Computed properties of Cs3KTe2 (P-4m2)

This crystal was modelled from Cs3KS2 (P-4m2) by replacing S by Te.

How was it computed?
Structure relaxed by r2SCAN in the program VASP. Also run on that structure: the hybrid HSE06 (VASP) and PBEsol+SOC (GPAW). Relaxed separately: PBEsol (VASP).

Computing times, on virtual CPUs of a shared Intel Xeon server
Method | k-points | One run
r2SCAN (VASP) | 5×5×3 | not given
PBEsol (VASP) | 5×5×3 | not given
PBEsol+SOC (GPAW) | 5×5×3 | 1.7 min on 2 CPUs
MS2 (GPAW) | 5×5×3 | 2.8 min on 2 CPUs
r2SCAN-L (VASP) | 5×5×3 | not given
HSE06 (VASP) | 3×3×2 | not given
PBEsol0 (PySCF) | 3×3×2 | not given
One run is the wall time to compute the 6-atom cell from scratch, at fixed geometry with those k-points, plus any analysis of its bands, orbitals and charges, which differs between methods.

Where are the atoms?
data_Cs3KTe2
_symmetry_space_group_name_H-M 'P-4m2'
_symmetry_Int_Tables_number 115
_cell_length_a 6.228
_cell_length_b 6.228
_cell_length_c 8.798
_cell_angle_alpha 90
_cell_angle_beta 90
_cell_angle_gamma 90
loop_
_atom_site_label
_atom_site_fract_x
_atom_site_fract_y
_atom_site_fract_z
Te1 0 0.5 0.2609
K1 0 0 0.5
Cs1 0 0 0
Cs2 0.5 0.5 0
Cs3 0.5 0.5 0.5

What does the calculation predict?
Property | Method and value
Band gap (eV) | r2SCAN gives 2.11, HSE06 gives 2.49, PBEsol gives 1.76, PBEsol+SOC gives 1.57
Formation energy (eV/atom) | r2SCAN gives −1.216, PBEsol gives −1.007
Volume per atom (Å³) | r2SCAN gives 56.88, PBEsol gives 53.98
Mean static permittivity | PBEsol gives 6.6
Bulk modulus (GPa) | PBEsol gives 12
Harmonic-mean electron mass (m_e) | r2SCAN gives 0.335, PBEsol gives 0.316
Harmonic-mean hole mass (m_e) | r2SCAN gives 2.02, PBEsol gives 1.73
Long-wavelength refractive index | PBEsol gives 1.91
Shear modulus (GPa) | PBEsol gives 4

In r2SCAN the gap is indirect; the valence edge is mainly Te p.

What is known of its stability?
At 0 K, r2SCAN finds no imaginary vibration at the zone centre.